Relaxed structures: Ga2Al3As5

One point defect at a time was put into Ga2Al3As5: Al vacancy (site 3 of 3); Ga vacancy (site 1 of 2); Al-on-Ga antisite (site 1 of 2). The perfect cell has 30 atoms. Its lattice was held, and the atoms relaxed.

Ga2Al3As5 (P1), relaxed in PBEsol (GPAW):
30
Lattice="6.0337 -3.4836 0.0005 -0.0007 -6.9684 0.0002 -0.0007 2.3234 -16.4061" pbc="T T T"
Ga 4.021 -4.644 -16.402
Ga 2.01 -1.16 -16.402
Ga -0.001 2.324 -16.402
As -0.001 -4.647 -13.937
As 4.022 -4.646 -13.936
As 2.011 -1.162 -13.937
Al 2.01 -5.808 -13.127
Al -0.001 -2.324 -13.127
Al 4.022 -2.323 -13.127
As 2.01 -5.804 -10.663
As -0.001 -2.32 -10.663
As 4.022 -2.32 -10.663
Al 4.021 -6.966 -9.847
Al 2.01 -3.482 -9.847
Al -0.001 0.002 -9.847
As 4.022 -6.969 -7.388
As 2.011 -3.485 -7.389
As 0 -0.001 -7.389
Ga -0.001 -4.646 -6.559
Ga 4.022 -4.646 -6.559
Ga 2.011 -1.162 -6.559
As -0.001 -4.645 -4.093
As 4.022 -4.644 -4.093
As 2.011 -1.16 -4.093
Al 2.011 -5.806 -3.286
Al 0 -2.322 -3.286
Al 4.022 -2.322 -3.286
As 2.011 -5.807 -0.826
As 0 -2.323 -0.827
As 4.023 -2.322 -0.826

A neutral Al vacancy (site 3 of 3) in Ga2Al3As5 (P1), 30-atom cell, relaxed in PBEsol (GPAW):
29
Lattice="6.0337 -3.4836 0.0005 -0.0007 -6.9684 0.0002 -0.0007 2.3234 -16.4061" pbc="T T T"
Ga 6.022 -8.099 -16.289
Ga 3.984 -4.615 -16.289
Ga 1.987 -1.1 -16.289
As 0.221 -4.773 -13.837
As 3.813 -4.747 -13.825
As 1.997 -0.96 -13.816
Al 6.017 -5.826 -13.17
Al 4.037 -2.326 -13.17
As 2.04 -5.848 -10.919
As 0.018 -2.358 -10.684
As 4.045 -2.352 -10.683
Al 3.993 -6.972 -9.931
Al 2.032 -3.574 -9.949
Al 0.071 -0.004 -9.948
As 4.013 -6.974 -7.427
As 2.018 -3.504 -7.44
As 0.021 -0.006 -7.438
Ga 0.006 -4.654 -6.598
Ga 4.029 -4.65 -6.597
Ga 2.014 -1.176 -6.581
As 6.023 -8.114 -4.101
As 4.021 -4.628 -4.1
As 2.004 -1.149 -4.08
Al 2.005 -5.783 -3.263
Al 6.02 -5.796 -3.257
Al 4.021 -2.31 -3.257
As 1.99 -5.765 -0.774
As 6.008 -5.773 -0.772
As 4.004 -2.286 -0.772

A neutral Ga vacancy (site 1 of 2) in Ga2Al3As5 (P1), 30-atom cell, relaxed in PBEsol (GPAW):
29
Lattice="6.0337 -3.4836 0.0005 -0.0007 -6.9684 0.0002 -0.0007 2.3234 -16.4061" pbc="T T T"
As 0.028 -4.698 -14.213
As 4.041 -4.69 -13.963
As 2.036 -1.2 -13.962
Al 1.98 -5.818 -13.211
Al 0.022 -2.423 -13.233
Al 4.097 -2.334 -13.227
As 2.003 -5.815 -10.7
As 0.007 -2.344 -10.717
As 4.043 -2.33 -10.711
Al 4.029 -6.977 -9.884
Al 2.018 -3.49 -9.883
Al 0.003 -0.017 -9.87
As 4.01 -6.953 -7.392
As 2.008 -3.468 -7.391
As 6.025 -3.471 -7.37
Ga 6.026 -8.103 -6.531
Ga 4.007 -4.635 -6.527
Ga 2.008 -1.149 -6.528
As 6.011 -8.075 -4.04
As 3.991 -4.608 -4.041
As 1.995 -1.122 -4.042
Al 1.971 -5.773 -3.182
Al 6.01 -5.736 -3.177
Al 4.013 -2.287 -3.183
As 1.797 -5.915 -0.701
As 6.024 -5.578 -0.684
As 4.247 -2.448 -0.713
Ga 4.012 -6.983 -0.048
Ga 2.022 -3.489 -0.047

A neutral Al-on-Ga antisite (site 1 of 2) in Ga2Al3As5 (P1), 30-atom cell, relaxed in PBEsol (GPAW):
30
Lattice="6.0337 -3.4836 0.0005 -0.0007 -6.9684 0.0002 -0.0007 2.3234 -16.4061" pbc="T T T"
Al -0.002 -4.645 -16.399
As -0.001 -4.647 -13.941
As 4.022 -4.646 -13.938
As 2.011 -1.162 -13.938
Al 2.01 -5.807 -13.126
Al -0.001 -2.324 -13.127
Al 4.022 -2.323 -13.126
As 2.011 -5.805 -10.663
As -0.001 -2.32 -10.663
As 4.021 -2.321 -10.663
Al 4.022 -6.966 -9.847
Al 2.01 -3.482 -9.847
Al -0.001 0.002 -9.847
As 4.022 -6.969 -7.388
As 2.011 -3.485 -7.389
As 0 -0.001 -7.389
Ga -0.001 -4.646 -6.559
Ga 4.022 -4.646 -6.559
Ga 2.011 -1.162 -6.559
As -0.001 -4.645 -4.094
As 4.022 -4.645 -4.093
As 2.011 -1.161 -4.094
Al 2.012 -5.806 -3.285
Al 0 -2.323 -3.286
Al 4.021 -2.321 -3.285
As 2.006 -5.809 -0.825
As 0 -2.317 -0.825
As 4.027 -2.325 -0.825
Ga 4.022 -6.968 0.001
Ga 2.011 -3.484 0.001
